Relaxed structures: In2Ga3AuSb6

In In2Ga3AuSb6, every Sb atom was replaced by As or Bi. Each began in the structure of In2Ga3AuSb6, and the atoms and the lattice relaxed within its symmetry.

In2Ga3AuBi6 (P3m1), held on the lattice of In2Ga3AuSb6, relaxed in LDA (GPAW):
{"group": "P3m1", "cell": {"a": 4.35, "c": 21.533}, "sites": [["Au", "1a", 0, 0, 0.5027], ["Bi", "1a", 0, 0, 0.1242], ["Bi", "1a", 0, 0, 0.6264], ["Bi", "1b", "1/3", "2/3", 0.2829], ["Bi", "1b", "1/3", "2/3", 0.7853], ["Bi", "1c", "2/3", "1/3", 0.4631], ["Bi", "1c", "2/3", "1/3", 0.965], ["Ga", "1a", 0, 0, 0.0025], ["Ga", "1b", "1/3", "2/3", 0.1618], ["Ga", "1b", "1/3", "2/3", 0.6638], ["In", "1c", "2/3", "1/3", 0.3352], ["In", "1c", "2/3", "1/3", 0.837]]}
